Relaxed structures: SrZrBi2

Films of SrZrBi2 with (11-20) faces were cut to different thicknesses. Each has the bulk's composition, and bare surfaces. Indices refer to the conventional cell of the ordered crystal (R-3m). The in-plane lattice was held at the bulk's, and all atoms relaxed.

The (11-20) surface of SrZrBi2 (R-3m), 4.3 Å film, relaxed in PBEsol (GPAW):
8
Lattice="8.104 0.0051 0 -2.289 7.0924 0 0 0 15.1534" pbc="T T F"
Bi 1.751 1.449 6.247
Bi 4.064 5.648 6.247
Sr -1.145 3.546 6.454
Zr 4.052 0.003 7.314
Zr 2.907 3.549 7.839
Sr 0 0 8.7
Bi 5.208 2.102 8.907
Bi 0.607 4.995 8.907

The (11-20) surface of SrZrBi2 (R-3m), 6.5 Å film, relaxed in PBEsol (GPAW):
12
Lattice="8.104 0.0051 0 -2.289 7.0924 0 0 0 17.3069" pbc="T T F"
Sr -1.145 3.546 6.136
Bi 2.007 1.943 6.253
Bi 3.808 5.154 6.253
Zr 4.052 0.003 7.196
Sr 0 0 8.653
Bi 5.547 2.055 8.653
Zr 2.907 3.549 8.653
Bi 0.268 5.042 8.653
Zr 4.052 0.003 10.111
Bi 2.007 1.943 11.054
Bi 3.808 5.154 11.054
Sr -1.145 3.546 11.171

The (11-20) surface of SrZrBi2 (R-3m), 8.6 Å film, relaxed in PBEsol (GPAW):
16
Lattice="8.104 0.0051 0 -2.289 7.0924 0 0 0 19.4603" pbc="T T F"
Bi 1.931 1.752 6.227
Bi 3.884 5.346 6.227
Sr -1.145 3.546 6.479
Zr 4.052 0.003 7.08
Sr 0 0 8.366
Zr 2.907 3.549 8.401
Bi 5.338 1.811 8.851
Bi 0.477 5.286 8.851
Bi 1.622 1.74 10.609
Bi 4.193 5.357 10.609
Zr 4.052 0.003 11.059
Sr -1.145 3.546 11.094
Zr 2.907 3.549 12.38
Sr 0 0 12.982
Bi 5.029 1.8 13.234
Bi 0.786 5.298 13.234
